Relaxed structures: SnSi3Ge4

One point defect at a time was put into SnSi3Ge4: Sn-on-Ge antisite (site 4 of 4); Sn vacancy. The perfect cell has 32 atoms. Its lattice was held, and the atoms relaxed.

SnSi3Ge4 (Fmm2), relaxed in r2SCAN (our DFT code):
{"group": "Fmm2", "cell": {"a": 8.044, "b": 16.072, "c": 11.355}, "sites": [["Ge", "4a", 0, 0, 0.3849], ["Ge", "4a", 0, 0, 0.8759], ["Ge", "8c", 0, 0.2378, 0.8815], ["Ge", "16e", 0.2348, 0.125, 0.6192], ["Si", "8b", 0.25, 0.25, 0.5], ["Si", "8c", 0, 0.1209, 0.7501], ["Si", "8d", 0.2486, 0, 0.5], ["Sn", "8c", 0, 0.1298, 0.2496]]}

SnSi3Ge4 (Fmm2), relaxed in PBEsol (our DFT code):
{"group": "Fmm2", "cell": {"a": 8.033, "b": 16.052, "c": 11.332}, "sites": [["Ge", "4a", 0, 0, 0.3847], ["Ge", "4a", 0, 0, 0.8762], ["Ge", "8c", 0, 0.2375, 0.8817], ["Ge", "16e", 0.2346, 0.125, 0.6191], ["Si", "8b", 0.25, 0.25, 0.5], ["Si", "8c", 0, 0.1207, 0.7501], ["Si", "8d", 0.2489, 0, 0.5], ["Sn", "8c", 0, 0.1302, 0.2496]]}

SnSi3Ge4 (Fmm2), relaxed in LDA (VASP):
{"group": "Fmm2", "cell": {"a": 8.009, "b": 16.004, "c": 11.298}, "sites": [["Ge", "4a", 0, 0, 0.3845], ["Ge", "4a", 0, 0, 0.8762], ["Ge", "8c", 0, 0.2376, 0.8816], ["Ge", "16e", 0.2348, 0.125, 0.6192], ["Si", "8b", 0.25, 0.25, 0.5], ["Si", "8c", 0, 0.1207, 0.7501], ["Si", "8d", 0.249, 0, 0.5], ["Sn", "8c", 0, 0.1301, 0.2496]]}

A neutral Sn-on-Ge antisite (site 4 of 4) in SnSi3Ge4 (Fmm2), 32-atom cell, relaxed in r2SCAN (our DFT code):
{"group": "Amm2", "cell": {"a": 8.044, "b": 16.072, "c": 11.355}, "sites": [["Ge", "2a", 0, 0, 0.385], ["Ge", "2a", 0, 0, 0.8764], ["Ge", "2b", 0.5, 0, 0.3761], ["Ge", "4d", 0, 0.2356, 0.8817], ["Ge", "4e", 0.5, 0.2365, 0.382], ["Ge", "8f", 0.2325, 0.126, 0.6164], ["Ge", "8f", 0.2631, 0.1257, 0.1221], ["Si", "4c", 0.2398, 0, 0.0065], ["Si", "4c", 0.2489, 0, 0.4996], ["Si", "4d", 0, 0.1204, 0.7493], ["Si", "4e", 0.5, 0.1201, 0.251], ["Si", "8f", 0.2487, 0.2488, 0.9991], ["Sn", "2b", 0.5, 0, 0.8823], ["Sn", "4d", 0, 0.1315, 0.2531], ["Sn", "4e", 0.5, 0.1367, 0.7416]]}

A neutral Sn-on-Ge antisite (site 4 of 4) in SnSi3Ge4 (Fmm2), 32-atom cell, relaxed in PBEsol (our DFT code):
{"group": "Amm2", "cell": {"a": 8.033, "b": 16.052, "c": 11.332}, "sites": [["Ge", "2a", 0, 0, 0.3848], ["Ge", "2a", 0, 0, 0.8767], ["Ge", "2b", 0.5, 0, 0.3764], ["Ge", "4d", 0, 0.235, 0.882], ["Ge", "4e", 0.5, 0.2361, 0.3826], ["Ge", "8f", 0.2321, 0.1259, 0.6162], ["Ge", "8f", 0.2634, 0.1257, 0.1221], ["Si", "4c", 0.2399, 0, 0.0065], ["Si", "4c", 0.2492, 0, 0.4995], ["Si", "4d", 0, 0.12, 0.7492], ["Si", "4e", 0.5, 0.1199, 0.2511], ["Si", "8f", 0.2487, 0.2487, 0.9992], ["Sn", "2b", 0.5, 0, 0.8817], ["Sn", "4d", 0, 0.132, 0.2532], ["Sn", "4e", 0.5, 0.1374, 0.7413]]}

A neutral Sn-on-Ge antisite (site 4 of 4) in SnSi3Ge4 (Fmm2), 32-atom cell, relaxed in LDA (CP2K):
{"group": "Amm2", "cell": {"a": 7.937, "b": 15.861, "c": 11.202}, "sites": [["Ge", "2a", 0, 0, 0.3843], ["Ge", "2a", 0, 0, 0.8763], ["Ge", "2b", 0.5, 0, 0.3762], ["Ge", "4d", 0, 0.2362, 0.8813], ["Ge", "4e", 0.5, 0.2371, 0.3816], ["Ge", "8f", 0.2335, 0.1259, 0.6169], ["Ge", "8f", 0.2624, 0.1257, 0.1223], ["Si", "4c", 0.2403, 0, 0.0062], ["Si", "4c", 0.2492, 0, 0.4996], ["Si", "4d", 0, 0.1205, 0.7492], ["Si", "4e", 0.5, 0.1202, 0.2509], ["Si", "8f", 0.2488, 0.2488, 0.9992], ["Sn", "2b", 0.5, 0, 0.8817], ["Sn", "4d", 0, 0.1313, 0.253], ["Sn", "4e", 0.5, 0.1361, 0.7422]]}

A neutral Sn vacancy in SnSi3Ge4 (Fmm2), 32-atom cell, relaxed in r2SCAN (our DFT code):
31
Lattice="8.0436 0 0 0 8.0362 -5.6774 0 8.0362 5.6774" pbc="T T T"
Si 2.077 8.077 -5.613
Si 5.966 8.077 -5.613
Ge 0 8.001 -4.288
Ge 4.022 8.467 -4.185
Sn 4.022 6.11 -2.907
Si 0 9.977 -2.936
Si 0 6.069 -2.805
Ge 2.108 1.992 -1.368
Ge 5.935 1.992 -1.368
Ge 1.933 6 -1.356
Ge 6.111 6 -1.356
Ge 1.848 10.035 -1.428
Ge 6.195 10.035 -1.428
Ge 2.167 14.084 -1.314
Ge 5.876 14.084 -1.314
Si 2.045 3.976 0.023
Si 5.999 3.976 0.023
Si 2.006 8.03 -0.041
Si 6.037 8.03 -0.041
Si 2.018 12.031 -0.036
Si 6.026 12.031 -0.036
Ge 0 3.865 1.328
Ge 0 8.024 1.283
Ge 4.022 11.884 1.336
Ge 0 12.247 1.326
Ge 4.022 7.991 1.39
Ge 4.022 3.916 1.457
Si 4.022 5.971 2.839
Si 4.022 9.972 2.849
Sn 0 10.114 2.802
Sn 0 5.975 2.898

A neutral Sn vacancy in SnSi3Ge4 (Fmm2), 32-atom cell, relaxed in PBEsol (our DFT code):
31
Lattice="8.0331 0 0 0 8.0259 -5.666 0 8.0259 5.666" pbc="T T T"
Si 2.105 8.074 -5.539
Si 5.928 8.074 -5.539
Ge 0 7.996 -4.269
Ge 4.017 8.549 -4.019
Sn 4.017 6.093 -2.941
Si 0 9.96 -2.889
Si 0 6.035 -2.815
Ge 2.006 10.012 -1.556
Ge 6.027 10.012 -1.556
Ge 1.941 5.965 -1.354
Ge 6.093 5.965 -1.354
Ge 2.119 1.985 -1.336
Ge 5.914 1.985 -1.336
Ge 2.178 14.096 -1.293
Ge 5.855 14.096 -1.293
Si 2.031 8.034 -0.087
Si 6.003 8.034 -0.087
Si 2.034 11.989 -0.084
Si 5.999 11.989 -0.084
Si 2.067 3.971 0.063
Si 5.966 3.971 0.063
Ge 0 8.043 1.223
Ge 0 3.85 1.336
Ge 4.017 11.857 1.318
Ge 0 12.199 1.278
Ge 4.017 7.983 1.375
Ge 4.017 3.862 1.569
Si 4.017 5.984 2.818
Si 4.017 9.957 2.841
Sn 0 10.093 2.819
Sn 0 5.999 2.887

A neutral Sn vacancy in SnSi3Ge4 (Fmm2), 32-atom cell, relaxed in LDA (VASP):
31
Lattice="8.0089 0 0 0 8.0018 -5.6488 0 8.0018 5.6488" pbc="T T T"
Si 2.1 8.051 -5.515
Si 5.909 8.051 -5.515
Ge 0 7.974 -4.253
Ge 4.004 8.534 -3.986
Sn 4.004 6.075 -2.932
Si 0 9.93 -2.87
Si 0 6.011 -2.811
Ge 2.025 9.979 -1.571
Ge 5.984 9.979 -1.571
Ge 2.112 1.979 -1.33
Ge 5.897 1.979 -1.33
Ge 1.936 5.945 -1.35
Ge 6.073 5.945 -1.35
Ge 2.17 14.056 -1.288
Ge 5.839 14.056 -1.288
Si 2.027 8.014 -0.092
Si 5.982 8.014 -0.092
Si 2.031 11.948 -0.091
Si 5.978 11.948 -0.091
Si 2.061 3.959 0.068
Si 5.947 3.959 0.068
Ge 0 8.022 1.216
Ge 0 3.839 1.339
Ge 4.004 11.826 1.313
Ge 0 12.154 1.268
Ge 4.004 7.959 1.369
Ge 4.004 3.844 1.574
Si 4.004 5.967 2.81
Si 4.004 9.929 2.831
Sn 0 10.061 2.813
Sn 0 5.986 2.877
